Relaxed structures: Zn4SSe3

Films of Zn4SSe3 with (010) faces were cut to different thicknesses. Each has the bulk's composition, and bare surfaces. Indices refer to the conventional cell of the ordered crystal (Cm). On the cubic axes of the simpler crystal in which S and Se aren't told apart, (010) is of the type {110}. The in-plane lattice was held at the bulk's, and all atoms relaxed.

Zn4SSe3 (Cm), relaxed in HSE06:
{"group": "Cm", "cell": {"a": 13.207, "b": 3.982, "c": 6.897, "beta": 100.05}, "sites": [["S", "2a", 0.1883, 0.5, 0.5633], ["Se", "2a", 0.1874, 0, 0.0619], ["Se", "2a", 0.4359, 0, 0.8083], ["Se", "2a", 0.4384, 0.5, 0.3163], ["Zn", "2a", 0.0072, 0.5, 0.5019], ["Zn", "2a", 0.2463, 0, 0.7392], ["Zn", "2a", 0.2483, 0.5, 0.2593], ["Zn", "2a", 0.4982, 0.5, 0.9999]]}

Zn4SSe3 (Cm), relaxed in PBEsol:
{"group": "Cm", "cell": {"a": 13.048, "b": 3.934, "c": 6.814, "beta": 100.05}, "sites": [["S", "2a", 0.1884, 0.5, 0.5635], ["Se", "2a", 0.1874, 0, 0.0618], ["Se", "2a", 0.4358, 0, 0.808], ["Se", "2a", 0.4384, 0.5, 0.3164], ["Zn", "2a", 0.0076, 0.5, 0.502], ["Zn", "2a", 0.2461, 0, 0.7385], ["Zn", "2a", 0.2482, 0.5, 0.2598], ["Zn", "2a", 0.4982, 0.5, 0.9999]]}

The (010) surface of Zn4SSe3 (Cm), 3.9 Å film, relaxed in HSE06:
16
Lattice="6.8975 0.0002 0 -2.304 13.0046 0 0 0 14.9672" pbc="T T F"
Se 5.915 4.189 6.22
Se 1.329 0.885 6.285
Se 3.608 7.484 6.271
S 1.322 10.687 6.541
Zn 0.995 3.129 7.087
Zn 5.579 6.397 7.119
Zn 3.242 9.658 7.235
Zn 0.98 12.841 7.22
Zn 4.394 3.155 7.733
Zn 2.132 6.339 7.747
Zn 4.427 12.9 7.848
Zn -0.157 9.632 7.88
S 2.474 4.185 8.427
Se 4.76 0.981 8.697
Se 0.177 7.387 8.682
Se 4.763 10.691 8.747

The (010) surface of Zn4SSe3 (Cm), 3.9 Å film, relaxed in PBEsol:
16
Lattice="6.8141 0 0 -2.2765 12.8478 0 0 0 14.9672" pbc="T T F"
Se 5.845 4.138 6.222
Se 1.316 0.879 6.275
Se 3.564 7.391 6.265
S 1.306 10.559 6.519
Zn 0.985 3.092 7.109
Zn 5.51 6.32 7.14
Zn 3.199 9.54 7.241
Zn 0.967 12.684 7.228
Zn 4.337 3.117 7.726
Zn 2.106 6.26 7.739
Zn 4.372 12.744 7.827
Zn -0.153 9.516 7.858
S 2.444 4.135 8.448
Se 4.702 0.967 8.702
Se 0.177 7.303 8.692
Se 4.706 10.562 8.745

The (010) surface of Zn4SSe3 (Cm), 3.9 Å film, relaxed in r2SCAN:
16
Lattice="6.8538 -0.0001 0 -2.2899 12.9225 0 0 0 14.9672" pbc="T T F"
Se 5.879 4.162 6.23
Se 1.323 0.883 6.286
Se 3.585 7.435 6.274
S 1.315 10.621 6.533
Zn 0.989 3.11 7.101
Zn 5.542 6.356 7.131
Zn 3.218 9.595 7.236
Zn 0.972 12.758 7.224
Zn 4.363 3.134 7.731
Zn 2.117 6.297 7.744
Zn 4.397 12.817 7.836
Zn -0.156 9.571 7.866
S 2.46 4.16 8.434
Se 4.73 0.974 8.693
Se 0.178 7.345 8.682
Se 4.734 10.624 8.738

The (010) surface of Zn4SSe3 (Cm), 5.9 Å film, relaxed in HSE06:
24
Lattice="6.8975 0.0002 0 -2.304 13.0046 0 0 0 16.9344" pbc="T T F"
Se 1.207 0.846 6.312
Se 5.787 4.073 6.329
Se 3.412 7.315 6.309
S 1.186 10.597 6.45
Zn 5.548 6.393 6.84
Zn 1.034 3.162 6.899
Zn 3.203 9.633 6.864
Zn 0.99 12.823 6.856
Zn 0.202 0.143 8.467
Se 4.739 0.912 8.467
Zn 4.718 3.402 8.467
S 2.437 4.151 8.467
Zn 2.455 6.544 8.467
Se 0.125 7.413 8.467
Zn 0.191 9.898 8.467
Se 4.719 10.659 8.467
Zn 1.034 3.162 10.035
Zn 5.548 6.393 10.095
Zn 3.203 9.633 10.071
Zn 0.99 12.823 10.079
S 1.186 10.597 10.484
Se 1.207 0.846 10.622
Se 5.787 4.073 10.605
Se 3.412 7.315 10.625

The (010) surface of Zn4SSe3 (Cm), 5.9 Å film, relaxed in PBEsol:
24
Lattice="6.8141 0 0 -2.2765 12.8478 0 0 0 16.9344" pbc="T T F"
Se 1.187 0.833 6.318
Se 5.711 4.017 6.336
Se 3.36 7.222 6.317
S 1.163 10.463 6.454
Zn 1.014 3.118 6.95
Zn 5.468 6.308 6.891
Zn 3.154 9.51 6.915
Zn 0.968 12.66 6.907
Zn 0.221 0.158 8.467
Se 4.697 0.914 8.467
Zn 4.674 3.377 8.467
S 2.423 4.112 8.467
Zn 2.445 6.472 8.467
Se 0.138 7.332 8.467
Zn 0.209 9.791 8.467
Se 4.677 10.543 8.467
Zn 1.014 3.118 9.984
Zn 5.468 6.308 10.044
Zn 3.154 9.51 10.019
Zn 0.968 12.66 10.028
S 1.163 10.463 10.481
Se 1.187 0.833 10.616
Se 5.711 4.017 10.598
Se 3.36 7.222 10.618

The (010) surface of Zn4SSe3 (Cm), 5.9 Å film, relaxed in r2SCAN:
24
Lattice="6.8538 -0.0001 0 -2.2899 12.9225 0 0 0 16.9344" pbc="T T F"
Se 1.202 0.842 6.318
Se 5.751 4.046 6.336
Se 3.387 7.268 6.316
S 1.176 10.529 6.456
Zn 1.023 3.139 6.926
Zn 5.504 6.347 6.867
Zn 3.175 9.567 6.892
Zn 0.978 12.737 6.884
Zn 0.211 0.149 8.467
Se 4.716 0.911 8.467
Zn 4.693 3.386 8.467
S 2.428 4.13 8.467
Zn 2.445 6.505 8.467
Se 0.128 7.369 8.467
Zn 0.197 9.84 8.467
Se 4.694 10.596 8.467
Zn 1.023 3.139 10.008
Zn 3.175 9.567 10.042
Zn 5.504 6.347 10.067
Zn 0.978 12.737 10.051
S 1.176 10.529 10.479
Se 1.202 0.842 10.616
Se 5.751 4.046 10.599
Se 3.387 7.268 10.618

The (010) surface of Zn4SSe3 (Cm), 7.9 Å film, relaxed in HSE06:
32
Lattice="6.8975 0.0002 0 -2.304 13.0046 0 0 0 18.9015" pbc="T T F"
Se 1.2 0.851 6.242
Se 3.432 7.319 6.242
Se 5.785 4.081 6.284
S 1.187 10.59 6.45
Zn 5.521 6.374 6.925
Zn 3.178 9.595 6.945
Zn 0.928 12.797 6.936
Zn 0.978 3.125 6.984
Zn 0.105 0.085 8.278
Zn 4.632 3.351 8.306
Zn 2.402 6.493 8.296
Zn 0.145 9.857 8.379
Se 4.677 0.878 8.521
S 2.391 4.127 8.499
Se 0.103 7.385 8.527
Se 4.686 10.631 8.513
Se 1.256 0.883 10.374
Se 5.838 4.128 10.388
Se 3.525 7.38 10.38
S 1.239 10.629 10.403
Zn 1.297 3.354 10.522
Zn -1.047 6.587 10.623
Zn 3.48 9.853 10.596
Zn 1.25 12.996 10.605
Zn -0.174 9.627 11.918
Zn 4.33 3.092 11.957
Zn 2.08 6.295 11.966
Zn 4.369 12.876 11.976
S 2.339 4.087 12.451
Se 4.633 10.583 12.618
Se 4.584 0.817 12.659
Se 0.048 7.353 12.66

The (010) surface of Zn4SSe3 (Cm), 7.9 Å film, relaxed in PBEsol:
32
Lattice="6.8141 0 0 -2.2765 12.8478 0 0 0 18.9015" pbc="T T F"
Se 1.183 0.841 6.255
Se 5.71 4.025 6.308
Se 3.382 7.224 6.26
S 1.162 10.456 6.464
Zn 0.957 3.079 7.043
Zn 5.438 6.287 6.986
Zn 3.124 9.469 6.999
Zn 0.904 12.634 6.992
Zn 0.116 0.094 8.286
Zn 4.583 3.321 8.326
Zn 2.385 6.419 8.31
Zn 0.155 9.746 8.395
Se 4.628 0.873 8.538
S 2.37 4.083 8.517
Se 0.111 7.3 8.546
Se 4.636 10.508 8.525
Se 1.249 0.877 10.355
Se 5.774 4.085 10.377
Se 3.49 7.297 10.364
S 1.232 10.507 10.384
Zn 1.294 3.322 10.506
Zn -1.022 6.518 10.616
Zn 3.444 9.745 10.576
Zn 1.247 12.842 10.591
Zn 4.262 3.045 11.903
Zn 2.042 6.21 11.909
Zn -0.182 9.502 11.858
Zn 4.3 12.711 11.915
S 2.3 4.032 12.437
Se 4.52 0.8 12.642
Se 0.045 7.265 12.647
Se 4.571 10.449 12.594

The (010) surface of Zn4SSe3 (Cm), 7.9 Å film, relaxed in r2SCAN:
32
Lattice="6.8538 -0.0001 0 -2.2899 12.9225 0 0 0 18.9015" pbc="T T F"
Se 1.195 0.847 6.254
Se 5.748 4.053 6.301
Se 3.407 7.271 6.255
S 1.176 10.521 6.46
Zn 0.967 3.101 7.013
Zn 5.475 6.327 6.955
Zn 3.147 9.528 6.972
Zn 0.915 12.71 6.964
Zn 0.111 0.09 8.285
Zn 4.606 3.335 8.319
Zn 2.392 6.455 8.306
Zn 0.149 9.798 8.388
Se 4.651 0.874 8.526
S 2.38 4.103 8.507
Se 0.106 7.34 8.532
Se 4.659 10.566 8.514
Se 1.251 0.879 10.37
Se 5.804 4.105 10.387
Se 3.506 7.335 10.376
S 1.235 10.565 10.395
Zn 1.294 3.337 10.514
Zn -1.034 6.551 10.616
Zn 3.461 9.796 10.583
Zn 1.247 12.916 10.596
Zn 4.292 3.066 11.93
Zn 2.06 6.249 11.937
Zn -0.178 9.562 11.888
Zn 4.331 12.788 11.946
S 2.32 4.06 12.441
Se 4.552 0.809 12.646
Se 0.05 7.308 12.648
Se 4.603 10.514 12.601

The (010) surface of Zn4SSe3 (Cm), 9.8 Å film, relaxed in HSE06:
40
Lattice="6.8975 0.0002 0 -2.304 13.0046 0 0 0 20.8687" pbc="T T F"
Se 1.171 0.836 6.26
Se 5.763 4.053 6.296
Se 3.385 7.29 6.251
S 1.148 10.564 6.457
Zn 5.492 6.356 6.866
Zn 3.149 9.579 6.899
Zn 0.912 12.78 6.884
Zn 0.969 3.117 6.971
Zn 0.111 0.088 8.336
Zn 2.387 6.488 8.345
Se 4.678 0.872 8.441
Zn 4.637 3.346 8.355
Se 0.087 7.383 8.442
Zn 0.132 9.854 8.426
Se 4.674 10.625 8.447
S 2.391 4.12 8.482
Se 1.232 0.866 10.434
Zn 1.296 3.348 10.434
Se 5.813 4.097 10.434
Zn -1.092 6.562 10.434
Se 3.466 7.344 10.434
Zn 3.442 9.832 10.434
S 1.201 10.61 10.434
Zn 1.237 12.98 10.434
Se 4.678 0.872 12.427
S 2.391 4.12 12.387
Se 0.087 7.383 12.427
Zn 0.132 9.854 12.443
Se 4.674 10.625 12.421
Zn 0.111 0.088 12.533
Zn 4.637 3.346 12.514
Zn 2.387 6.488 12.524
Zn 0.969 3.117 13.898
Zn 5.492 6.356 14.003
Zn 3.149 9.579 13.969
Zn 0.912 12.78 13.985
S 1.148 10.564 14.412
Se 1.171 0.836 14.609
Se 5.763 4.053 14.572
Se 3.385 7.29 14.617

The (010) surface of Zn4SSe3 (Cm), 9.8 Å film, relaxed in PBEsol:
40
Lattice="6.8141 0 0 -2.2765 12.8478 0 0 0 20.8687" pbc="T T F"
Se 1.151 0.825 6.289
Se 5.687 3.996 6.33
Se 3.334 7.195 6.283
S 1.123 10.428 6.485
Zn 5.409 6.269 6.939
Zn 0.947 3.071 7.044
Zn 3.096 9.453 6.971
Zn 0.886 12.615 6.954
Zn 0.121 0.096 8.359
Zn 4.586 3.314 8.381
Zn 2.369 6.412 8.37
Se 4.628 0.868 8.467
S 2.371 4.076 8.511
Se 0.094 7.299 8.468
Zn 0.142 9.743 8.453
Se 4.625 10.504 8.473
Se 1.223 0.859 10.434
Zn 1.288 3.312 10.434
Se 5.748 4.049 10.434
Zn -1.075 6.486 10.434
Se 3.426 7.26 10.434
Zn 3.402 9.719 10.434
S 1.19 10.484 10.434
Zn 1.229 12.823 10.434
Se 4.628 0.868 12.401
S 2.371 4.076 12.358
Se 0.094 7.299 12.4
Zn 0.142 9.743 12.416
Se 4.625 10.504 12.395
Zn 0.121 0.096 12.51
Zn 4.586 3.314 12.488
Zn 2.369 6.412 12.499
Zn 0.947 3.071 13.824
Zn 5.409 6.269 13.93
Zn 3.096 9.453 13.897
Zn 0.886 12.615 13.914
S 1.123 10.428 14.383
Se 5.687 3.996 14.539
Se 1.151 0.825 14.58
Se 3.334 7.195 14.586

The (010) surface of Zn4SSe3 (Cm), 9.8 Å film, relaxed in r2SCAN:
40
Lattice="6.8538 -0.0001 0 -2.2899 12.9225 0 0 0 20.8687" pbc="T T F"
Se 1.166 0.832 6.278
Se 5.725 4.026 6.316
Se 3.36 7.242 6.271
S 1.137 10.495 6.475
Zn 5.447 6.31 6.904
Zn 3.12 9.512 6.938
Zn 0.898 12.692 6.922
Zn 0.957 3.093 7.007
Zn 0.117 0.092 8.348
Zn 4.61 3.328 8.368
Zn 2.375 6.448 8.358
Zn 0.136 9.795 8.439
Se 4.652 0.869 8.453
S 2.379 4.097 8.495
Se 0.088 7.338 8.454
Se 4.646 10.561 8.459
Se 1.229 0.862 10.434
Zn 1.292 3.329 10.434
Se 5.779 4.073 10.434
Zn -1.084 6.523 10.434
Se 3.444 7.3 10.434
Zn 3.422 9.773 10.434
S 1.195 10.544 10.434
Zn 1.234 12.898 10.434
Se 4.652 0.869 12.415
S 2.379 4.097 12.373
Se 0.088 7.338 12.415
Zn 0.136 9.795 12.429
Se 4.646 10.561 12.41
Zn 0.117 0.092 12.521
Zn 4.61 3.328 12.501
Zn 2.375 6.448 12.511
Zn 0.957 3.093 13.861
Zn 3.12 9.512 13.931
Zn 0.898 12.692 13.947
Zn 5.447 6.31 13.965
S 1.137 10.495 14.394
Se 1.166 0.832 14.59
Se 5.725 4.026 14.552
Se 3.36 7.242 14.598
